Relaxed structures: GaAl7As8

One point defect at a time was put into GaAl7As8: As-on-Al antisite (site 1 of 4); Al vacancy (site 2 of 4); As vacancy (site 3 of 5). The perfect cell has 64 atoms. Its lattice was held, and the atoms relaxed.

GaAl7As8 (Amm2), relaxed in r2SCAN:
{"group": "Amm2", "cell": {"a": 4.017, "b": 16.057, "c": 11.346}, "sites": [["Al", "2b", 0.5, 0, 0.3751], ["Al", "4d", 0, 0.1247, 0.1248], ["Al", "4d", 0, 0.1252, 0.6252], ["Al", "4e", 0.5, 0.25, 0.3748], ["As", "2a", 0, 0, 0.2502], ["As", "2a", 0, 0, 0.7498], ["As", "4d", 0, 0.2498, 0.2499], ["As", "4e", 0.5, 0.125, 0.5002], ["As", "4e", 0.5, 0.1251, 0], ["Ga", "2b", 0.5, 0, 0.875]]}

GaAl7As8 (Amm2), relaxed in PBEsol:
{"group": "Amm2", "cell": {"a": 4.015, "b": 16.046, "c": 11.335}, "sites": [["Al", "2b", 0.5, 0, 0.3751], ["Al", "4d", 0, 0.1247, 0.1247], ["Al", "4d", 0, 0.1251, 0.6252], ["Al", "4e", 0.5, 0.25, 0.3749], ["As", "2a", 0, 0, 0.2502], ["As", "2a", 0, 0, 0.7501], ["As", "4d", 0, 0.2498, 0.2499], ["As", "4e", 0.5, 0.1249, 0.9999], ["As", "4e", 0.5, 0.125, 0.5003], ["Ga", "2b", 0.5, 0, 0.875]]}

A neutral As-on-Al antisite (site 1 of 4) in GaAl7As8 (Amm2), 64-atom cell, relaxed in r2SCAN:
64
Lattice="0 0 -11.3464 -8.0337 8.0285 -5.6732 8.0337 8.0285 -5.6732" pbc="T T T"
As 0 15.933 -19.757
Al -2.008 12.042 -18.439
Al 2.008 12.042 -18.439
As -5.912 10.041 -17.107
As 5.912 10.041 -17.107
As -1.999 10.037 -17.02
As 1.999 10.037 -17.02
As -2.02 14.034 -16.999
As 2.02 14.034 -16.999
Al -4.031 6.041 -15.605
Al 0 6.032 -15.605
Al 4.031 6.041 -15.605
Al -3.994 10.031 -15.596
Al 0 10.031 -15.603
Al 3.994 10.031 -15.596
Al 0 14.042 -15.599
As -4.022 8.033 -14.173
As 0 8.03 -14.179
As 4.022 8.033 -14.173
As -4.021 12.035 -14.175
As 0 12.038 -14.182
As 4.021 12.035 -14.175
Al -2.019 4.034 -12.798
Al 2.019 4.034 -12.798
Al -2.008 8.03 -12.764
Al 2.008 8.03 -12.764
Al -2.007 12.043 -12.766
Al 2.007 12.043 -12.766
Al -6.007 8.015 -12.732
Al 6.007 8.015 -12.732
As -2.004 6.018 -11.352
As 2.004 6.018 -11.352
As -6.024 10.035 -11.337
As -2.007 10.036 -11.346
As 2.007 10.036 -11.346
As 6.024 10.035 -11.337
As 0 2.001 -9.928
Al -4.001 6.004 -9.925
Al 0 6.043 -9.936
Al 4.001 6.004 -9.925
Al -4.011 10.039 -9.927
Al 0 10.038 -9.926
Al 4.011 10.039 -9.927
Al 0 14.03 -9.935
As -4.002 8.019 -8.528
As 0 8.038 -8.512
As 4.002 8.019 -8.528
As 0 12.035 -8.51
As 0 4.128 -8.425
Al -2.026 4.023 -7.065
Al 2.026 4.023 -7.065
Ga -6.015 8.011 -7.121
Ga -2.007 8.029 -7.091
Ga 2.007 8.029 -7.091
Ga 6.015 8.011 -7.121
As -6.03 6.026 -5.68
As -2.018 6.033 -5.659
As 2.018 6.033 -5.659
As 6.03 6.026 -5.68
Al 0 2.011 -4.254
As -4.031 4.029 -2.855
As 4.031 4.029 -2.855
As 0 0 -2.848
As 0 4.019 -2.846

A neutral As-on-Al antisite (site 1 of 4) in GaAl7As8 (Amm2), 64-atom cell, relaxed in PBEsol:
64
Lattice="0 0 -11.3353 -8.0305 8.023 -5.6677 8.0305 8.023 -5.6677" pbc="T T T"
As 0 15.933 -19.745
Al -2.008 12.034 -18.421
Al 2.008 12.034 -18.421
As -5.918 10.032 -17.085
As 5.918 10.032 -17.085
As -2 10.027 -17.006
As 2 10.027 -17.006
As -2.019 14.026 -16.983
As 2.019 14.026 -16.983
Al -4.028 6.037 -15.591
Al 0 6.027 -15.591
Al 4.028 6.037 -15.591
Al -3.993 10.024 -15.581
Al 0 10.024 -15.59
Al 3.993 10.024 -15.581
Al 0 14.033 -15.584
As -4.019 8.028 -14.159
As 0 8.024 -14.166
As 4.019 8.028 -14.159
As -4.019 12.026 -14.162
As 0 12.029 -14.169
As 4.019 12.026 -14.162
Al -2.017 4.031 -12.784
Al 2.017 4.031 -12.784
Al -2.006 8.025 -12.752
Al 2.006 8.025 -12.752
Al -2.006 12.034 -12.753
Al 2.006 12.034 -12.753
Al -6.005 8.012 -12.721
Al 6.005 8.012 -12.721
As -2.004 6.014 -11.34
As 2.004 6.014 -11.34
As -6.021 10.027 -11.324
As -2.006 10.029 -11.334
As 2.006 10.029 -11.334
As 6.021 10.027 -11.324
As 0 1.999 -9.92
Al -4 6.001 -9.914
Al 0 6.037 -9.927
Al 4 6.001 -9.914
Al -4.01 10.032 -9.916
Al 0 10.03 -9.915
Al 4.01 10.032 -9.916
Al 0 14.022 -9.928
As -4.001 8.015 -8.515
As 0 8.029 -8.5
As 4.001 8.015 -8.515
As 0 12.029 -8.501
As 0 4.114 -8.423
Al -2.025 4.018 -7.059
Al 2.025 4.018 -7.059
Ga -6.014 8.006 -7.114
Ga -2.006 8.023 -7.085
Ga 2.006 8.023 -7.085
Ga 6.014 8.006 -7.114
As -6.027 6.024 -5.677
As -2.016 6.03 -5.656
As 2.016 6.03 -5.656
As 6.027 6.024 -5.677
Al 0 2.009 -4.249
As -4.029 4.026 -2.851
As 4.029 4.026 -2.851
As 0 0 -2.842
As 0 4.017 -2.844

A neutral Al vacancy (site 2 of 4) in GaAl7As8 (Amm2), 64-atom cell, spin-polarized, relaxed in r2SCAN:
63
Lattice="0 0 -11.3464 -8.0337 8.0285 -5.6732 8.0337 8.0285 -5.6732" pbc="T T T"
As -4.006 12.051 -19.845
As 4.006 12.051 -19.845
Al -1.987 12.052 -18.414
Al 1.987 12.052 -18.414
As -2.01 10.029 -17.017
As 2.01 10.029 -17.017
As -1.96 14.047 -16.985
As 1.96 14.047 -16.985
Al -4.02 6.026 -15.597
Al 4.02 6.026 -15.597
Al -4.022 10.023 -15.603
Al 4.022 10.023 -15.603
Al 0 10.057 -15.607
As -4.028 8.022 -14.168
As 0 8.035 -14.181
As 4.028 8.022 -14.168
As 0 12.082 -14.22
As 0 16.02 -14.209
Al -2.012 4.014 -12.767
Al 2.012 4.014 -12.767
Al -2.011 8.031 -12.764
Al 2.011 8.031 -12.764
Al -1.998 12.065 -12.795
Al 1.998 12.065 -12.795
Al -6.048 8.017 -12.737
Al 6.048 8.017 -12.737
As -2.003 2.002 -11.356
As 2.003 2.002 -11.356
As -2.002 10.047 -11.358
As 2.002 10.047 -11.358
As -2.018 6.022 -11.344
As 2.018 6.022 -11.344
Al 0 2 -9.934
Al -4.048 6.018 -9.924
Al 0 6.019 -9.925
Al 4.048 6.018 -9.924
Al -4.01 10.045 -9.927
Al 0 10.042 -9.933
Al 4.01 10.045 -9.927
Al 0 14.054 -9.931
As 0 0.003 -8.509
As -4.01 4.008 -8.515
As 0 4.01 -8.512
As 4.01 4.008 -8.515
As -4.011 8.03 -8.516
As 0 8.03 -8.515
As 4.011 8.03 -8.516
As 0 12.042 -8.513
Al -2.008 4.014 -7.094
Al 2.008 4.014 -7.094
Ga -6.033 8.009 -7.112
Ga -2.008 8.027 -7.091
Ga 2.008 8.027 -7.091
Ga 6.033 8.009 -7.112
As -2.011 2.013 -5.668
As 2.011 2.013 -5.668
As -6.021 6.02 -5.673
As -2.011 6.019 -5.671
As 2.011 6.019 -5.671
As 6.021 6.02 -5.673
Al 0 1.988 -4.26
Al 0 6.026 -4.26
As 0 4.01 -2.836

A neutral Al vacancy (site 2 of 4) in GaAl7As8 (Amm2), 64-atom cell, spin-polarized, relaxed in PBEsol (doubtful):
63
Lattice="0 0 -11.3353 -8.0305 8.023 -5.6677 8.0305 8.023 -5.6677" pbc="T T T"
Al 0 14.044 -21.255
As 0 12.046 -19.813
As -3.992 12.05 -19.815
As 3.992 12.05 -19.815
As 0 16.038 -19.811
Al -1.988 12.102 -18.349
Al 1.988 12.102 -18.349
As -6.036 10.006 -17.027
As -2.01 10.033 -16.999
As 2.01 10.033 -16.999
As 6.036 10.006 -17.027
As -1.826 14.043 -16.833
As 1.826 14.043 -16.833
Al -4.022 6.021 -15.584
Al 4.022 6.021 -15.584
Al -4.027 10.008 -15.589
Al 4.027 10.008 -15.589
Al 0 10.086 -15.581
As 0 12.192 -14.298
As 0 15.88 -14.297
As 0 8.041 -14.173
As -4.037 8.011 -14.145
As 4.037 8.011 -14.145
Al -2.01 4.007 -12.758
Al 2.01 4.007 -12.758
Al -2.01 8.03 -12.754
Al 2.01 8.03 -12.754
Al -1.969 12.061 -12.819
Al 1.969 12.061 -12.819
Al -6.042 7.957 -12.681
Al 6.042 7.957 -12.681
As -1.994 10.053 -11.355
As 1.994 10.053 -11.355
As -2.015 6.018 -11.335
As 2.015 6.018 -11.335
As -6.019 10.024 -11.328
As 6.019 10.024 -11.328
Al 0 1.98 -9.922
Al -4.074 6.014 -9.948
Al 0 6.015 -9.91
Al 4.074 6.014 -9.948
Al -4.002 10.047 -9.915
Al 4.002 10.047 -9.915
Al 0 10.052 -9.917
As -4.008 4.009 -8.518
As 0 4 -8.504
As 4.008 4.009 -8.518
As -4.009 8.02 -8.516
As 0 8.031 -8.502
As 4.009 8.02 -8.516
Al -2.013 4.002 -7.088
Al 2.013 4.002 -7.088
Ga -6.063 7.996 -7.146
Ga -2.013 8.032 -7.085
Ga 2.013 8.032 -7.085
Ga 6.063 7.996 -7.146
As -6.022 6.017 -5.683
As -2.011 6.018 -5.673
As 2.011 6.018 -5.673
As 6.022 6.017 -5.683
Al 0 6.021 -4.261
Al 0 1.949 -4.246
As 0 3.994 -2.841

A neutral As vacancy (site 3 of 5) in GaAl7As8 (Amm2), 64-atom cell, spin-polarized, relaxed in r2SCAN:
63
Lattice="0 0 -11.3464 -8.0337 8.0285 -5.6732 8.0337 8.0285 -5.6732" pbc="T T T"
Al 0.01 14.057 -21.25
As 0.028 12.067 -19.797
As 3.989 12.067 -19.797
Al -2.018 12.034 -18.427
Al 2.008 12.142 -18.296
As -6.025 10.021 -17.016
As -2.041 10.01 -17.009
As 2.008 10.045 -17.012
As -1.996 14.054 -17.029
Al 0.142 14.082 -15.798
Al -4.026 6.028 -15.577
Al -4.045 9.99 -15.561
Al -0.006 10.034 -15.611
Al 4.023 10.034 -15.611
As 0.036 12.1 -14.271
As -0.001 4.021 -14.18
As 4.018 4.021 -14.18
As 0 8.035 -14.185
As 4.017 8.035 -14.185
As -4.011 12.031 -14.182
As -7.976 7.985 -14.088
As -4.075 7.985 -14.088
Al -1.999 4.006 -12.754
Al 2.008 4.01 -12.759
Al -2.003 8.035 -12.763
Al 2.008 8.035 -12.762
Al 6.02 8.035 -12.763
Al -1.973 12.07 -12.803
Al 2.008 12.059 -12.8
Al -6.025 7.833 -12.505
As -2.021 6.025 -11.356
As -1.983 10.064 -11.354
As 2.008 10.057 -11.355
As -1.976 1.982 -11.335
As 2.008 6.023 -11.341
As -6.025 10.012 -11.329
As -1.991 14.048 -11.343
Al -4.158 6.054 -10.125
Al 0.028 1.961 -9.887
Al -0.01 6.015 -9.92
Al 4.027 6.015 -9.92
Al -4.008 10.053 -9.933
Al 0.019 10.061 -9.909
Al 3.998 10.061 -9.909
As -4.053 4.072 -8.598
As -8.008 8.002 -8.576
As -4.042 8.002 -8.576
As -0.005 4.003 -8.509
As -0.005 8.032 -8.516
As 4.022 8.032 -8.516
Al -2.044 4.041 -7.129
Al 2.008 3.992 -7.096
Ga -6.025 8.025 -7.114
Ga -2.032 8.01 -7.113
Ga 2.008 8.029 -7.099
Ga 6.048 8.01 -7.113
As -2.034 2.036 -5.681
As -6.025 6.021 -5.674
As -2.026 6.02 -5.67
As 2.008 6.009 -5.676
Al -0.009 2.025 -4.26
Al -0.004 6.028 -4.262
Al 4.021 6.028 -4.262

A neutral As vacancy (site 3 of 5) in GaAl7As8 (Amm2), 64-atom cell, spin-polarized, relaxed in PBEsol:
63
Lattice="0 0 -11.3353 -8.0305 8.023 -5.6677 8.0305 8.023 -5.6677" pbc="T T T"
Al 0.011 14.047 -21.224
As 0.044 12.068 -19.756
As 3.972 12.068 -19.756
Al -2.017 12.026 -18.407
Al 2.008 12.192 -18.22
As -6.023 10.007 -17.004
As -2.046 9.994 -16.996
As 2.008 10.048 -16.999
As -1.983 14.044 -17.007
Al 0.189 14.064 -15.822
Al -4.026 6.024 -15.556
Al -0.008 10.025 -15.599
Al 4.023 10.025 -15.599
Al -4.047 9.977 -15.543
As 0.041 12.099 -14.272
As 0.032 16.004 -14.252
As -0.002 4.017 -14.167
As 4.017 4.017 -14.167
As 0 8.028 -14.171
As 4.015 8.028 -14.171
As -4.008 12.021 -14.169
As -7.963 7.977 -14.061
As -4.083 7.977 -14.061
Al 2.008 12.05 -12.792
Al -1.965 12.065 -12.795
Al -1.998 4.003 -12.739
Al 2.008 4.006 -12.746
Al -2.002 8.03 -12.748
Al 2.008 8.029 -12.747
Al 6.017 8.03 -12.748
Al -6.023 7.795 -12.468
As -1.97 1.971 -11.329
As -2.032 6.021 -11.34
As 2.008 6.019 -11.328
As -6.023 9.996 -11.321
As -1.975 10.064 -11.34
As 2.008 10.052 -11.342
As -1.987 14.04 -11.333
Al -4.204 6.041 -10.155
Al 0.032 1.954 -9.876
Al -0.015 6.012 -9.909
Al 4.031 6.012 -9.909
Al -4.006 10.044 -9.926
Al 0.025 10.064 -9.889
Al 3.991 10.064 -9.889
As -4.056 4.077 -8.604
As -4.047 7.981 -8.584
As -0.008 3.998 -8.502
As -0.006 8.029 -8.505
As 4.022 8.029 -8.505
Al -2.05 4.042 -7.128
Al 2.008 3.987 -7.092
Ga -6.023 8.017 -7.116
Ga -2.038 7.998 -7.116
Ga 2.008 8.031 -7.094
Ga 6.054 7.998 -7.116
As -2.041 2.041 -5.672
As -6.023 6.019 -5.67
As -2.029 6.017 -5.665
As 2.008 6.009 -5.674
Al -0.009 2.021 -4.258
Al -0.005 6.023 -4.26
Al 4.02 6.023 -4.26
